Relaxed structures: Mg2GeO4

One point defect at a time was put into Mg2GeO4: Mg vacancy (site 2 of 2); Li interstitial. The perfect cell has 28 atoms. Its lattice was held, and the atoms relaxed.

A neutral Mg vacancy (site 2 of 2) in Mg2GeO4 (P-3m1), 28-atom cell, spin-polarized, relaxed in PBE (VASP):
{"group": "P-3m1", "cell": {"a": 6.066, "c": 9.986}, "sites": [["Ge", "2d", "1/3", "2/3", 0.4681], ["Ge", "2d", "1/3", "2/3", 0.9736], ["Mg", "1b", 0, 0, 0.5], ["Mg", "6i", 0.0001, 0.5, 0.2524], ["O", "2d", "1/3", "2/3", 0.1475], ["O", "2d", "1/3", "2/3", 0.6428], ["O", "6i", 0.1815, 0.363, 0.3847], ["O", "6i", 0.189, 0.378, 0.8786]]}

A neutral Li interstitial in Mg2GeO4 (P-3m1), 28-atom cell, relaxed in PBE (VASP):
{"group": "P-3m1", "cell": {"a": 6.066, "c": 9.986}, "sites": [["Ge", "2d", "1/3", "2/3", 0.2187], ["Ge", "2d", "1/3", "2/3", 0.7166], ["Li", "1b", 0, 0, 0.5], ["Mg", "2c", 0, 0, 0.2264], ["Mg", "3e", 0, 0.5, 0], ["Mg", "3f", 0, 0.5, 0.5], ["O", "2d", "1/3", "2/3", 0.3948], ["O", "2d", "1/3", "2/3", 0.8949], ["O", "6i", 0.1773, 0.3545, 0.6283], ["O", "6i", 0.1813, 0.3626, 0.1319]]}
